Orthorhombic HfZr2TiNbN5 from first principles

This crystal was built from HfTi3NbN5 (Imm2; itself made from TiN by substitution) by replacing 66.7% of the Ti by Zr in an ordered pattern.

Method
We optimised the atoms and lattice with plane-wave r2SCAN in VASP, keeping the symmetry. For comparison we relaxed it with PBEsol (Quantum ESPRESSO) and the machine-learned potential MACE-MPA-0.

Computing times, on virtual CPUs of a shared Intel Xeon server
Method | k-points | One run
r2SCAN (VASP) | 10×10×10 | not given
PBEsol (Quantum ESPRESSO) | 10×10×10 | 6.3 min on 16 CPUs
revTPSS (VASP) | 10×10×10 | not given
MACE-MPA-0 | n/a | 1.1 s on 1 CPU
One run is the wall time to compute the 10-atom cell from scratch, at fixed geometry with those k-points, plus any analysis of its bands, orbitals and charges, which differs between methods.

The density of states is a broadened average over interpolated bands, and can be 20% or more from the value at the Fermi level itself.

Structure
{"space_group": "Imm2 (No. 44)", "abc_angstrom": [3.163, 4.49, 15.802], "angles": [90, 90, 90], "sites": [["N", "2b", 0.5, 0, 0.4986], ["N", "2b", 0.5, 0, 0.0998], ["N", "2b", 0, 0.5, 0.1974], ["N", "2b", 0.5, 0, 0.3078], ["N", "2b", 0, 0.5, 0.3973], ["Zr", "2a", 0, 0, 0.9953], ["Zr", "2a", 0, 0, 0.2058], ["Ti", "2a", 0, 0, 0.398], ["Nb", "2a", 0, 0, 0.8007], ["Hf", "2a", 0, 0, 0.5993]]}

Properties
Property | Method and value
Formation energy (eV/atom) | r2SCAN gives −1.805, PBEsol gives −1.795, MACE-MPA-0 gives −1.603
Volume per atom (Å³) | r2SCAN gives 11.22, PBEsol gives 10.99, MACE-MPA-0 gives 11.41
Bulk modulus (GPa) | MACE-MPA-0 gives 268
Density of states within 0.4 eV of E_F (states/eV per atom) | r2SCAN gives 0.38, PBEsol gives 0.38

It has no band gap in r2SCAN, and the states at the Fermi level are mainly Ti d, Zr d and Nb d.

Stability
At 0 K, MACE-MPA-0 finds it unstable, with imaginary vibration in a supercell of 80 atoms (down to 47i cm⁻¹). Its r2SCAN energy of mixing from HfTi3NbN5 and HfZr3NbN5 in the Imm2 structure is +16 meV/atom.